Triclinic AgPAsN from first principles

AgPAsN was derived from CuPN2 (I-42d) by replacing 50% of the N by As in an ordered pattern, then replacing Cu by Ag, then rearranging the As and N atoms into a pattern of space group P1.

How was it computed?
VASP relaxed the cell in r2SCAN, with PBE PAW potentials (N, P, As, Ag), a 520 eV cutoff, Gaussian smearing of 0.1 eV. That geometry also served for the hybrid HSE06 (VASP).

Computing times, on virtual CPUs of a shared Intel Xeon server
Method | k-points | One run
r2SCAN (VASP) | 6×6×5 | 5.3 min on 16 CPUs
rMS-RPBEl (VASP) | 6×6×5 | 8.4 min on 8 CPUs
HSE06 (VASP) | 3×3×3 | 25 min on 16 CPUs
One run is the wall time to compute the 16-atom cell from scratch, at fixed geometry with those k-points, plus any analysis of its bands, orbitals and charges, which differs between methods.

An atom moved by 2.6 Å as the cell relaxed, so its bonds may not be those that it was built with. The cell's proportions changed by 62% as it relaxed. The formation energy's elemental references include orthorhombic P.

Where are the atoms?
Triclinic, P1 (No. 1), with a = 6.565 Å, b = 6.593 Å, c = 7.168 Å, α = 79.0°, β = 78.0°, γ = 68.5°
As (0.992, 0.268, 0.597), (0.461, 0.384, 0.318), (0.683, 0.994, 0.351), (0.607, 0.336, 0.783)
N (0.430, 0.787, 0.993), (0.962, 0.785, 0.701), (0.862, 0.522, 0.007), (0.205, 0.852, 0.348)
P (0.221, 0.943, 0.121), (0.055, 0.552, 0.830), (0.607, 0.531, 0.022), (0.986, 0.947, 0.507)
Ag (0.069, 0.438, 0.243), (0.418, 0.020, 0.698), (0.871, 0.991, 0.991), (0.569, 0.649, 0.491)

What does the calculation predict?
Band gap (eV): r2SCAN gives 0.09, HSE06 gives 0.48
Formation energy (eV/atom): r2SCAN gives 0.080
Volume per atom (Å³): r2SCAN gives 17.51

The machine-learned potential SevenNet-l3i5 has no result, as it relaxes the crystal to another structure.

What is known of its stability?
In r2SCAN another ordering, of space group C2, lies 50 meV/atom lower.